Relaxed structures: Ta2NbCN2

In Ta2NbCN2, one Nb atom in 4 was replaced by Zr, Mo or W. All runs used one cell of 24 atoms, in which the atoms and the lattice relaxed.

Ta2NbCN2 (P3m1), relaxed in r2SCAN+SOC:
{"group": "P3m1", "cell": {"a": 2.975, "c": 8.612}, "sites": [["C", "1a", 0, 0, 0.6678], ["N", "1a", 0, 0, 0.0034], ["N", "1a", 0, 0, 0.3283], ["Nb", "1b", "1/3", "2/3", 0.5021], ["Ta", "1b", "1/3", "2/3", 0.1671], ["Ta", "1b", "1/3", "2/3", 0.8313]]}

Ta2NbCN2 (P3m1), relaxed in HISS:
{"group": "P3m1", "cell": {"a": 2.957, "c": 8.551}, "sites": [["C", "1a", 0, 0, 0.667], ["N", "1a", 0, 0, 0.0028], ["N", "1a", 0, 0, 0.3298], ["Nb", "1b", "1/3", "2/3", 0.5024], ["Ta", "1b", "1/3", "2/3", 0.1673], ["Ta", "1b", "1/3", "2/3", 0.8308]]}

Zr substituting for Nb in Ta2NbCN2 (P3m1), 1 in 4, relaxed in r2SCAN:
{"group": "P3m1", "cell": {"a": 5.979, "c": 8.633}, "sites": [["C", "1b", "1/3", "2/3", 0.6667], ["C", "3d", 0.3383, 0.1692, 0.6719], ["N", "1b", "1/3", "2/3", 0.0045], ["N", "1b", "1/3", "2/3", 0.3295], ["N", "3d", 0.3345, 0.1672, 0.0032], ["N", "3d", 0.3367, 0.1684, 0.3248], ["Nb", "3d", 0.5006, 0.0013, 0.5029], ["Ta", "1a", 0, 0, 0.1653], ["Ta", "1a", 0, 0, 0.8319], ["Ta", "3d", 0.5004, 0.0009, 0.1669], ["Ta", "3d", 0.5005, 0.0011, 0.8313], ["Zr", "1a", 0, 0, 0.4991]]}

Zr substituting for Nb in Ta2NbCN2 (P3m1), 1 in 4, relaxed in PBEsol:
{"group": "P3m1", "cell": {"a": 5.945, "c": 8.589}, "sites": [["C", "1b", "1/3", "2/3", 0.6663], ["C", "3d", 0.3388, 0.1694, 0.6713], ["N", "1b", "1/3", "2/3", 0.0044], ["N", "1b", "1/3", "2/3", 0.3298], ["N", "3d", 0.3344, 0.1672, 0.0032], ["N", "3d", 0.3371, 0.1686, 0.3253], ["Nb", "3d", 0.5006, 0.0012, 0.5022], ["Ta", "1a", 0, 0, 0.1656], ["Ta", "1a", 0, 0, 0.8324], ["Ta", "3d", 0.5004, 0.0007, 0.8318], ["Ta", "3d", 0.5004, 0.0008, 0.1669], ["Zr", "1a", 0, 0, 0.4992]]}

Zr substituting for Nb in Ta2NbCN2 (P3m1), 1 in 4, relaxed in r2SCAN+SOC:
{"group": "P3m1", "cell": {"a": 5.978, "c": 8.63}, "sites": [["C", "1b", "1/3", "2/3", 0.6667], ["C", "3d", 0.3384, 0.1692, 0.6719], ["N", "1b", "1/3", "2/3", 0.0045], ["N", "1b", "1/3", "2/3", 0.3295], ["N", "3d", 0.3344, 0.1672, 0.0032], ["N", "3d", 0.3368, 0.1684, 0.3247], ["Nb", "3d", 0.5006, 0.0013, 0.503], ["Ta", "1a", 0, 0, 0.1652], ["Ta", "1a", 0, 0, 0.8319], ["Ta", "3d", 0.5004, 0.0009, 0.1668], ["Ta", "3d", 0.5005, 0.0011, 0.8314], ["Zr", "1a", 0, 0, 0.4991]]}

Zr substituting for Nb in Ta2NbCN2 (P3m1), 1 in 4, relaxed in HSE06:
{"group": "P3m1", "cell": {"a": 5.957, "c": 8.594}, "sites": [["C", "1b", "1/3", "2/3", 0.6655], ["C", "3d", 0.3387, 0.1694, 0.671], ["N", "1b", "1/3", "2/3", 0.004], ["N", "1b", "1/3", "2/3", 0.3313], ["N", "3d", 0.3344, 0.1672, 0.0027], ["N", "3d", 0.337, 0.1685, 0.3261], ["Nb", "3d", 0.501, 0.0019, 0.503], ["Ta", "1a", 0, 0, 0.1656], ["Ta", "1a", 0, 0, 0.8316], ["Ta", "3d", 0.5005, 0.0009, 0.1672], ["Ta", "3d", 0.5007, 0.0015, 0.8311], ["Zr", "1a", 0, 0, 0.4989]]}

Zr substituting for Nb in Ta2NbCN2 (P3m1), 1 in 4, relaxed in HISS:
{"group": "P3m1", "cell": {"a": 5.942, "c": 8.568}, "sites": [["C", "1b", "1/3", "2/3", 0.6654], ["C", "3d", 0.3386, 0.1693, 0.6711], ["N", "1b", "1/3", "2/3", 0.0036], ["N", "1b", "1/3", "2/3", 0.3317], ["N", "3d", 0.3343, 0.1672, 0.0024], ["N", "3d", 0.3369, 0.1684, 0.3264], ["Nb", "3d", 0.5012, 0.0023, 0.5033], ["Ta", "1a", 0, 0, 0.1655], ["Ta", "1a", 0, 0, 0.8313], ["Ta", "3d", 0.5005, 0.0009, 0.1672], ["Ta", "3d", 0.5009, 0.0018, 0.8309], ["Zr", "1a", 0, 0, 0.4988]]}

Mo substituting for Nb in Ta2NbCN2 (P3m1), 1 in 4, relaxed in r2SCAN:
{"group": "P3m1", "cell": {"a": 5.931, "c": 8.607}, "sites": [["C", "1b", "1/3", "2/3", 0.6677], ["C", "3d", 0.3313, 0.1657, 0.665], ["Mo", "1a", 0, 0, 0.5026], ["N", "1b", "1/3", "2/3", 0.0029], ["N", "1b", "1/3", "2/3", 0.3282], ["N", "3d", 0.3321, 0.1661, 0.0035], ["N", "3d", 0.3327, 0.1664, 0.3305], ["Nb", "3d", 0.5004, 0.0008, 0.5019], ["Ta", "1a", 0, 0, 0.1683], ["Ta", "1a", 0, 0, 0.8308], ["Ta", "3d", 0.0008, 0.5004, 0.1675], ["Ta", "3d", 0.0013, 0.5006, 0.8316]]}

Mo substituting for Nb in Ta2NbCN2 (P3m1), 1 in 4, relaxed in PBEsol:
{"group": "P3m1", "cell": {"a": 5.898, "c": 8.563}, "sites": [["C", "1b", "1/3", "2/3", 0.6673], ["C", "3d", 0.3309, 0.1655, 0.6646], ["Mo", "1a", 0, 0, 0.5021], ["N", "1b", "1/3", "2/3", 0.0028], ["N", "1b", "1/3", "2/3", 0.3288], ["N", "3d", 0.3322, 0.1661, 0.0034], ["N", "3d", 0.3324, 0.1662, 0.3311], ["Nb", "3d", 0.5002, 0.0004, 0.5014], ["Ta", "1a", 0, 0, 0.1683], ["Ta", "1a", 0, 0, 0.8312], ["Ta", "3d", 0.0008, 0.5004, 0.1675], ["Ta", "3d", 0.0011, 0.5006, 0.8318]]}

Mo substituting for Nb in Ta2NbCN2 (P3m1), 1 in 4, relaxed in r2SCAN+SOC:
{"group": "P3m1", "cell": {"a": 5.929, "c": 8.602}, "sites": [["C", "1b", "1/3", "2/3", 0.6677], ["C", "3d", 0.3314, 0.1657, 0.6651], ["Mo", "1a", 0, 0, 0.5026], ["N", "1b", "1/3", "2/3", 0.0029], ["N", "1b", "1/3", "2/3", 0.3281], ["N", "3d", 0.3321, 0.1661, 0.0034], ["N", "3d", 0.3327, 0.1664, 0.3304], ["Nb", "3d", 0.5004, 0.0007, 0.502], ["Ta", "1a", 0, 0, 0.1683], ["Ta", "1a", 0, 0, 0.8308], ["Ta", "3d", 0.0008, 0.5004, 0.1674], ["Ta", "3d", 0.0013, 0.5007, 0.8316]]}

Mo substituting for Nb in Ta2NbCN2 (P3m1), 1 in 4, relaxed in HSE06:
{"group": "P3m1", "cell": {"a": 5.907, "c": 8.568}, "sites": [["C", "1b", "1/3", "2/3", 0.6671], ["C", "3d", 0.3312, 0.1656, 0.6642], ["Mo", "1a", 0, 0, 0.5023], ["N", "1b", "1/3", "2/3", 0.0027], ["N", "1b", "1/3", "2/3", 0.3292], ["N", "3d", 0.3321, 0.166, 0.0031], ["N", "3d", 0.3327, 0.1663, 0.3316], ["Nb", "3d", 0.5005, 0.0009, 0.5019], ["Ta", "1a", 0, 0, 0.1686], ["Ta", "1a", 0, 0, 0.8306], ["Ta", "3d", 0.0008, 0.5004, 0.1677], ["Ta", "3d", 0.0014, 0.5007, 0.8314]]}

Mo substituting for Nb in Ta2NbCN2 (P3m1), 1 in 4, relaxed in HISS:
{"group": "P3m1", "cell": {"a": 5.891, "c": 8.541}, "sites": [["C", "1b", "1/3", "2/3", 0.6673], ["C", "3d", 0.3314, 0.1657, 0.6643], ["Mo", "1a", 0, 0, 0.5026], ["N", "1b", "1/3", "2/3", 0.0026], ["N", "1b", "1/3", "2/3", 0.3292], ["N", "3d", 0.3321, 0.166, 0.0028], ["N", "3d", 0.3327, 0.1664, 0.3316], ["Nb", "3d", 0.5006, 0.0011, 0.5022], ["Ta", "1a", 0, 0, 0.1687], ["Ta", "1a", 0, 0, 0.8302], ["Ta", "3d", 0.0007, 0.5004, 0.1677], ["Ta", "3d", 0.0016, 0.5008, 0.8312]]}

W substituting for Nb in Ta2NbCN2 (P3m1), 1 in 4, relaxed in r2SCAN:
{"group": "P3m1", "cell": {"a": 5.93, "c": 8.611}, "sites": [["C", "1b", "1/3", "2/3", 0.6679], ["C", "3d", 0.3296, 0.1648, 0.6646], ["N", "1b", "1/3", "2/3", 0.0029], ["N", "1b", "1/3", "2/3", 0.3279], ["N", "3d", 0.3301, 0.165, 0.3311], ["N", "3d", 0.3324, 0.1662, 0.0034], ["Nb", "3d", 0.0004, 0.5002, 0.5018], ["Ta", "1a", 0, 0, 0.1676], ["Ta", "1a", 0, 0, 0.8313], ["Ta", "3d", 0.0009, 0.5004, 0.1674], ["Ta", "3d", 0.001, 0.5005, 0.8314], ["W", "1a", 0, 0, 0.5032]]}

W substituting for Nb in Ta2NbCN2 (P3m1), 1 in 4, relaxed in PBEsol:
{"group": "P3m1", "cell": {"a": 5.898, "c": 8.569}, "sites": [["C", "1b", "1/3", "2/3", 0.6674], ["C", "3d", 0.3297, 0.1648, 0.6644], ["N", "1b", "1/3", "2/3", 0.0029], ["N", "1b", "1/3", "2/3", 0.3286], ["N", "3d", 0.3301, 0.1651, 0.3316], ["N", "3d", 0.3325, 0.1663, 0.0034], ["Nb", "3d", 0.0006, 0.5003, 0.5013], ["Ta", "1a", 0, 0, 0.1676], ["Ta", "1a", 0, 0, 0.8317], ["Ta", "3d", 0.0008, 0.5004, 0.1674], ["Ta", "3d", 0.0008, 0.5004, 0.8317], ["W", "1a", 0, 0, 0.5027]]}

W substituting for Nb in Ta2NbCN2 (P3m1), 1 in 4, relaxed in r2SCAN+SOC:
{"group": "P3m1", "cell": {"a": 5.928, "c": 8.605}, "sites": [["C", "1b", "1/3", "2/3", 0.668], ["C", "3d", 0.3297, 0.1649, 0.6647], ["N", "1b", "1/3", "2/3", 0.0029], ["N", "1b", "1/3", "2/3", 0.3279], ["N", "3d", 0.3301, 0.1651, 0.3311], ["N", "3d", 0.3324, 0.1662, 0.0034], ["Nb", "3d", 0.0004, 0.5002, 0.5018], ["Ta", "1a", 0, 0, 0.1676], ["Ta", "1a", 0, 0, 0.8312], ["Ta", "3d", 0.0009, 0.5004, 0.1673], ["Ta", "3d", 0.0011, 0.5005, 0.8314], ["W", "1a", 0, 0, 0.5033]]}

W substituting for Nb in Ta2NbCN2 (P3m1), 1 in 4, relaxed in HSE06:
{"group": "P3m1", "cell": {"a": 5.908, "c": 8.575}, "sites": [["C", "1b", "1/3", "2/3", 0.6673], ["C", "3d", 0.3297, 0.1649, 0.6641], ["N", "1b", "1/3", "2/3", 0.0027], ["N", "1b", "1/3", "2/3", 0.3289], ["N", "3d", 0.3302, 0.1651, 0.332], ["N", "3d", 0.3324, 0.1662, 0.0031], ["Nb", "3d", 0.0003, 0.5001, 0.5018], ["Ta", "1a", 0, 0, 0.1678], ["Ta", "1a", 0, 0, 0.8311], ["Ta", "3d", 0.0008, 0.5004, 0.1676], ["Ta", "3d", 0.0012, 0.5006, 0.8312], ["W", "1a", 0, 0, 0.5029]]}

W substituting for Nb in Ta2NbCN2 (P3m1), 1 in 4, relaxed in HISS:
{"group": "P3m1", "cell": {"a": 5.892, "c": 8.548}, "sites": [["C", "1b", "1/3", "2/3", 0.6674], ["C", "3d", 0.3296, 0.1648, 0.6641], ["N", "1b", "1/3", "2/3", 0.0026], ["N", "1b", "1/3", "2/3", 0.3289], ["N", "3d", 0.3301, 0.165, 0.3321], ["N", "3d", 0.3324, 0.1662, 0.0028], ["Nb", "3d", 0.0003, 0.5001, 0.5021], ["Ta", "1a", 0, 0, 0.1678], ["Ta", "1a", 0, 0, 0.8308], ["Ta", "3d", 0.0008, 0.5004, 0.1676], ["Ta", "3d", 0.0014, 0.5007, 0.8311], ["W", "1a", 0, 0, 0.5031]]}
